Relaxed structures: KNaSbNbO6

One point defect at a time was put into KNaSbNbO6: Na vacancy; Na-on-Nb antisite. The perfect cell has 40 atoms. Its lattice was held, and the atoms relaxed.

KNaSbNbO6 (F-43m), relaxed in r2SCAN (VASP):
{"group": "F-43m", "cell": {"a": 7.903}, "sites": [["K", "4c", 0.25, 0.25, 0.25], ["Na", "4d", 0.25, 0.25, 0.75], ["Nb", "4a", 0, 0, 0], ["O", "24f", 0, 0, 0.2502], ["Sb", "4b", 0, 0, 0.5]]}

A neutral Na vacancy in KNaSbNbO6 (F-43m), 40-atom cell, spin-polarized, relaxed in r2SCAN (VASP):
{"group": "P-43m", "cell": {"a": 7.903}, "sites": [["K", "1a", 0, 0, 0], ["K", "3c", 0, 0.5, 0.5], ["Na", "3d", 0, 0, 0.5], ["Nb", "4e", 0.2515, 0.2515, 0.7485], ["O", "12i", 0.0005, 0.2493, 0.2493], ["O", "12i", 0.2449, 0.2449, 0.5002], ["Sb", "4e", 0.2508, 0.2508, 0.2508]]}

A neutral Na vacancy in KNaSbNbO6 (F-43m), 40-atom cell, spin-polarized, relaxed in PBE (VASP):
{"group": "P-43m", "cell": {"a": 7.983}, "sites": [["K", "1a", 0, 0, 0], ["K", "3c", 0, 0.5, 0.5], ["Na", "3d", 0, 0, 0.5], ["Nb", "4e", 0.2514, 0.2514, 0.7486], ["O", "12i", 0.0002, 0.2494, 0.7506], ["O", "12i", 0.2452, 0.2452, 0.5013], ["Sb", "4e", 0.2509, 0.2509, 0.2509]]}

A neutral Na-on-Nb antisite in KNaSbNbO6 (F-43m), 40-atom cell, spin-polarized, relaxed in r2SCAN (VASP):
{"group": "P-43m", "cell": {"a": 7.903}, "sites": [["K", "4e", 0.247, 0.247, 0.247], ["Na", "1a", 0, 0, 0], ["Na", "4e", 0.2248, 0.2248, 0.7752], ["Nb", "3c", 0, 0.5, 0.5], ["O", "6f", 0, 0, 0.2623], ["O", "6g", 0.2504, 0.5, 0.5], ["O", "12h", 0, 0.2519, 0.5], ["Sb", "1b", 0.5, 0.5, 0.5], ["Sb", "3d", 0, 0, 0.5]]}

A neutral Na-on-Nb antisite in KNaSbNbO6 (F-43m), 40-atom cell, spin-polarized, relaxed in PBE (VASP):
{"group": "P-43m", "cell": {"a": 7.983}, "sites": [["K", "4e", 0.2464, 0.2464, 0.2464], ["Na", "1a", 0, 0, 0], ["Na", "4e", 0.2272, 0.2272, 0.7728], ["Nb", "3c", 0, 0.5, 0.5], ["O", "6f", 0, 0, 0.2631], ["O", "6g", 0.2497, 0.5, 0.5], ["O", "12h", 0, 0.2533, 0.5], ["Sb", "1b", 0.5, 0.5, 0.5], ["Sb", "3d", 0, 0, 0.5]]}
